Relaxed structures: Ba2SiO4

In Ba2SiO4, every Si atom was replaced by Ge or Sn. Each began in the structure of Ba2SiO4, and the atoms and the lattice relaxed within its symmetry.

Ba2SiO4 (Fddd), relaxed in optB88-vdW (VASP):
{"group": "Fddd", "origin": 2, "cell": {"a": 6.736, "b": 10.573, "c": 13.753}, "sites": [["Ba", "16f", 0.125, 0.3069, 0.125], ["O", "32h", 0.0198, 0.28, 0.9402], ["Si", "8b", 0.125, 0.125, 0.625]]}

Ba2SiO4 (Fddd), relaxed in SCAN+rVV10 (VASP):
{"group": "Fddd", "origin": 2, "cell": {"a": 6.688, "b": 10.524, "c": 13.702}, "sites": [["Ba", "16f", 0.125, 0.3072, 0.125], ["O", "32h", 0.0193, 0.2807, 0.94], ["Si", "8b", 0.125, 0.125, 0.625]]}

Ba2SiO4 (Fddd), relaxed in r2SCAN+rVV10 (our DFT code):
{"group": "Fddd", "origin": 2, "cell": {"a": 6.69, "b": 10.515, "c": 13.715}, "sites": [["Ba", "16f", 0.125, 0.307, 0.125], ["O", "32h", 0.0192, 0.2807, 0.9401], ["Si", "8b", 0.125, 0.125, 0.625]]}

Ba2SiO4 (Fddd), relaxed in r2SCANh (our DFT code):
{"group": "Fddd", "origin": 2, "cell": {"a": 6.706, "b": 10.578, "c": 13.731}, "sites": [["Ba", "16f", 0.125, 0.3083, 0.125], ["O", "32h", 0.0188, 0.2813, 0.9397], ["Si", "8b", 0.125, 0.125, 0.625]]}

Ba2SiO4 (Fddd), relaxed in AM05 (SIESTA):
{"group": "Fddd", "origin": 2, "cell": {"a": 6.712, "b": 10.568, "c": 13.741}, "sites": [["Ba", "16f", 0.125, 0.3088, 0.125], ["O", "32h", 0.0214, 0.2794, 0.9403], ["Si", "8b", 0.125, 0.125, 0.625]]}

Ba2GeO4 (Fddd), relaxed in PBEsol (our DFT code):
{"group": "Fddd", "origin": 2, "cell": {"a": 6.841, "b": 10.791, "c": 13.761}, "sites": [["Ba", "16f", 0.125, 0.3094, 0.125], ["Ge", "8b", 0.125, 0.125, 0.625], ["O", "32h", 0.028, 0.273, 0.9424]]}

Ba2GeO4 (Fddd), relaxed in SCAN+rVV10 (VASP):
{"group": "Fddd", "origin": 2, "cell": {"a": 6.851, "b": 10.773, "c": 13.833}, "sites": [["Ba", "16f", 0.125, 0.3075, 0.125], ["Ge", "8b", 0.125, 0.125, 0.625], ["O", "32h", 0.0268, 0.2737, 0.9424]]}

Ba2GeO4 (Fddd), relaxed in r2SCAN+rVV10 (our DFT code):
{"group": "Fddd", "origin": 2, "cell": {"a": 6.849, "b": 10.761, "c": 13.845}, "sites": [["Ba", "16f", 0.125, 0.3074, 0.125], ["Ge", "8b", 0.125, 0.125, 0.625], ["O", "32h", 0.0265, 0.2739, 0.9424]]}

Ba2GeO4 (Fddd), relaxed in r2SCANh (our DFT code):
{"group": "Fddd", "origin": 2, "cell": {"a": 6.863, "b": 10.831, "c": 13.858}, "sites": [["Ba", "16f", 0.125, 0.3086, 0.125], ["Ge", "8b", 0.125, 0.125, 0.625], ["O", "32h", 0.026, 0.2748, 0.942]]}

Ba2GeO4 (Fddd), relaxed in HSE06 (our DFT code):
{"group": "Fddd", "origin": 2, "cell": {"a": 6.881, "b": 10.885, "c": 13.833}, "sites": [["Ba", "16f", 0.125, 0.3101, 0.125], ["Ge", "8b", 0.125, 0.125, 0.625], ["O", "32h", 0.0261, 0.2747, 0.9419]]}

Ba2GeO4 (Fddd), relaxed in AM05 (SIESTA):
{"group": "Fddd", "origin": 2, "cell": {"a": 6.911, "b": 10.881, "c": 13.889}, "sites": [["Ba", "16f", 0.125, 0.31, 0.125], ["Ge", "8b", 0.125, 0.125, 0.625], ["O", "32h", 0.0285, 0.2722, 0.9423]]}

Ba2SnO4 (Fddd), relaxed in PBEsol (our DFT code):
{"group": "Fddd", "origin": 2, "cell": {"a": 7.079, "b": 11.303, "c": 13.823}, "sites": [["Ba", "16f", 0.125, 0.3096, 0.125], ["O", "32h", 0.0366, 0.2616, 0.9452], ["Sn", "8b", 0.125, 0.125, 0.625]]}

Ba2SnO4 (Fddd), relaxed in optB88-vdW (VASP):
{"group": "Fddd", "origin": 2, "cell": {"a": 7.154, "b": 11.345, "c": 13.961}, "sites": [["Ba", "16f", 0.125, 0.3075, 0.125], ["O", "32h", 0.036, 0.261, 0.9453], ["Sn", "8b", 0.125, 0.125, 0.625]]}

Ba2SnO4 (Fddd), relaxed in SCAN+rVV10 (VASP):
{"group": "Fddd", "origin": 2, "cell": {"a": 7.093, "b": 11.284, "c": 13.918}, "sites": [["Ba", "16f", 0.125, 0.3078, 0.125], ["O", "32h", 0.0354, 0.2622, 0.9453], ["Sn", "8b", 0.125, 0.125, 0.625]]}

Ba2SnO4 (Fddd), relaxed in r2SCAN+rVV10 (our DFT code):
{"group": "Fddd", "origin": 2, "cell": {"a": 7.095, "b": 11.266, "c": 13.923}, "sites": [["Ba", "16f", 0.125, 0.3076, 0.125], ["O", "32h", 0.035, 0.2623, 0.9452], ["Sn", "8b", 0.125, 0.125, 0.625]]}

Ba2SnO4 (Fddd), relaxed in r2SCANh (our DFT code):
{"group": "Fddd", "origin": 2, "cell": {"a": 7.11, "b": 11.341, "c": 13.943}, "sites": [["Ba", "16f", 0.125, 0.3087, 0.125], ["O", "32h", 0.0346, 0.2635, 0.9449], ["Sn", "8b", 0.125, 0.125, 0.625]]}

Ba2SnO4 (Fddd), relaxed in HSE06 (our DFT code):
{"group": "Fddd", "origin": 2, "cell": {"a": 7.122, "b": 11.393, "c": 13.918}, "sites": [["Ba", "16f", 0.125, 0.3099, 0.125], ["O", "32h", 0.0346, 0.264, 0.9448], ["Sn", "8b", 0.125, 0.125, 0.625]]}

Ba2SnO4 (Fddd), relaxed in AM05 (SIESTA):
{"group": "Fddd", "origin": 2, "cell": {"a": 7.169, "b": 11.405, "c": 13.953}, "sites": [["Ba", "16f", 0.125, 0.3101, 0.125], ["O", "32h", 0.0365, 0.2605, 0.9451], ["Sn", "8b", 0.125, 0.125, 0.625]]}

Ba2GeO4 (Fddd), held on the lattice of Ba2SiO4, relaxed in r2SCAN (our DFT code) (doubtful: two programs disagree under PBEsol):
{"group": "Fddd", "origin": 2, "cell": {"a": 6.718, "b": 10.591, "c": 13.754}, "sites": [["Ba", "16f", 0.125, 0.3052, 0.125], ["Ge", "8b", 0.125, 0.125, 0.625], ["O", "32h", 0.027, 0.2731, 0.9434]]}

Ba2GeO4 (Fddd), held on the lattice of Ba2SiO4, relaxed in PBEsol (our DFT code) (doubtful: two programs disagree under PBEsol):
{"group": "Fddd", "origin": 2, "cell": {"a": 6.682, "b": 10.525, "c": 13.645}, "sites": [["Ba", "16f", 0.125, 0.3058, 0.125], ["Ge", "8b", 0.125, 0.125, 0.625], ["O", "32h", 0.0285, 0.2715, 0.9439]]}

Ba2GeO4 (Fddd), held on the lattice of Ba2SiO4, relaxed in SCAN+rVV10 (VASP):
{"group": "Fddd", "origin": 2, "cell": {"a": 6.688, "b": 10.524, "c": 13.702}, "sites": [["Ba", "16f", 0.125, 0.3042, 0.125], ["Ge", "8b", 0.125, 0.125, 0.625], ["O", "32h", 0.0272, 0.2722, 0.9438]]}

Ba2GeO4 (Fddd), held on the lattice of Ba2SiO4, relaxed in r2SCAN+rVV10 (our DFT code):
{"group": "Fddd", "origin": 2, "cell": {"a": 6.69, "b": 10.516, "c": 13.715}, "sites": [["Ba", "16f", 0.125, 0.3042, 0.125], ["Ge", "8b", 0.125, 0.125, 0.625], ["O", "32h", 0.0269, 0.2725, 0.9438]]}

Ba2GeO4 (Fddd), held on the lattice of Ba2SiO4, relaxed in r2SCANh (our DFT code):
{"group": "Fddd", "origin": 2, "cell": {"a": 6.706, "b": 10.578, "c": 13.731}, "sites": [["Ba", "16f", 0.125, 0.3053, 0.125], ["Ge", "8b", 0.125, 0.125, 0.625], ["O", "32h", 0.0267, 0.2733, 0.9433]]}

Ba2GeO4 (Fddd), held on the lattice of Ba2SiO4, relaxed in HSE06 (our DFT code):
{"group": "Fddd", "origin": 2, "cell": {"a": 6.724, "b": 10.616, "c": 13.712}, "sites": [["Ba", "16f", 0.125, 0.3064, 0.125], ["Ge", "8b", 0.125, 0.125, 0.625], ["O", "32h", 0.0271, 0.2732, 0.9431]]}

Ba2GeO4 (Fddd), held on the lattice of Ba2SiO4, relaxed in AM05 (SIESTA):
{"group": "Fddd", "origin": 2, "cell": {"a": 6.712, "b": 10.568, "c": 13.741}, "sites": [["Ba", "16f", 0.125, 0.3058, 0.125], ["Ge", "8b", 0.125, 0.125, 0.625], ["O", "32h", 0.0291, 0.2706, 0.9441]]}
